PCl2Br (P1)

This crystal was derived from AsCl2Br (P1) by replacing As by P.

How was it computed?
We optimised the atoms and lattice with plane-wave rVV10 in Quantum ESPRESSO. We then ran G0W0@r2SCAN (VASP) on the result.

Computing times, on virtual CPUs of a shared AMD EPYC server
Method | k-points | One run
rVV10 (Quantum ESPRESSO) | 7×6×5 | not given
r2SCAN+D3(BJ) (VASP) | 7×6×5 | not given
TASK (VASP) | 7×6×5 | not given
HISS (our DFT code) | 4×3×3 | 29 s on 1 CPU
HSE06+D3(BJ) (our DFT code) | 4×3×3 | 35 s on 1 CPU
HSE06+D3(BJ) (VASP) | 4×3×3 | not given
G0W0@r2SCAN (VASP) | 5×4×3 | not given
RPA@r2SCAN (VASP) | n/a | not given
G0W0+BSE (VASP) | 8×6×6 | not given
One run is the wall time to compute the 4-atom cell from scratch, at fixed geometry with those k-points, plus any analysis of its bands, orbitals and charges, which differs between methods. Semilocal runs correct the energies, forces and stresses of HSE06+D3(BJ) (our DFT code) and HSE06+D3(BJ) (VASP) for a coarse k-mesh, and a single run's time leaves them out. The time of a method with +BSE in its name includes its semilocal bands and screening, but not the run whose gap it borrows. The RPA's time for a cell covers about twenty starts of its program, on the primitive cell and several k-meshes, which count as one run.

The G0W0@r2SCAN gap is rough, as its basis and k-mesh aren't fully converged. The formation energy's elemental references include the Br2 molecule and orthorhombic P.

Where are the atoms?
data_PCl2Br
_symmetry_space_group_name_H-M 'P1'
_symmetry_Int_Tables_number 1
_cell_length_a 4.277
_cell_length_b 5.415
_cell_length_c 6.145
_cell_angle_alpha 114.91
_cell_angle_beta 105.8
_cell_angle_gamma 96.39
loop_
_atom_site_label
_atom_site_fract_x
_atom_site_fract_y
_atom_site_fract_z
Cl1 0.5566 0.8011 0.6861
Cl2 0.8502 0.1243 0.3167
P1 0.0102 0.9984 0.0013
Br1 0.1511 0.4218 0.0039

What does the calculation predict?
Band gap (eV): rVV10 gives 2.26, G0W0@r2SCAN gives 4.44
Formation energy (eV/atom): rVV10 gives −0.759
Volume per atom (Å³): rVV10 gives 29.99
Harmonic-mean electron mass (m_e): rVV10 gives 0.474

In rVV10 the gap is direct; the valence edge is mainly Cl p, Br p and P p; the conduction edge is mainly P p and Br p. LDA in our DFT code disagrees on the volume per atom, giving 26.78 Å³. Local-orbital LDA in the program CP2K disagrees on the volume per atom, giving 26.99 Å³. The machine-learned potential MACE-MPA-0+D3(BJ) has no result, as it relaxes the crystal to another structure. Excitons were added by the Bethe-Salpeter equation (G0W0+BSE, in VASP), on r2SCAN bands moved rigidly to the gap of G0W0@r2SCAN. In tests, such excitons' binding energies lay 10 to 90% above those of published calculations. The ions are held still. In a polar crystal their screening weakens the real binding, at times severalfold if it is well under 1 eV. The equation's k-mesh and limited bands can put its refractive index 5% off, or 10% near the absorption edge. Too narrow a borrowed gap puts the excitons too low by as much, and an index too high. In G0W0+BSE, the lowest direct exciton's binding energy is 0.93 eV, the lowest bright exciton's energy is 3.51 eV and the mean refractive index at 589 nm is 2.01. The binding energy counts from the smallest direct gap, and that exciton is bright. The cohesive energies that follow leave out zero-point motion and spin-orbit coupling. Auxiliary-field quantum Monte Carlo (AFQMC, in our DFT code with VASP) gives a cohesive energy of 2.54 ± 0.05 eV/atom at the rVV10 geometry, while PBEsol gives 2.76, r2SCAN gives 2.48, Hartree-Fock gives 1.13 and the RPA on Hartree-Fock's orbitals gives 2.19.

What is known of its stability?
At 0 K, rVV10 finds almost no stiffness against one strain, though LDA in our DFT code finds no imaginary vibration at the zone centre. The RPA's numerical error is about 5 meV per atom in a crystal with a clear gap and 15 in one without, or at times three times that, so it doesn't resolve smaller differences. In RPA@r2SCAN (VASP), at the rVV10 geometry and so with some strain energy, this crystal's formation energy from the elements is −0.646 eV/atom.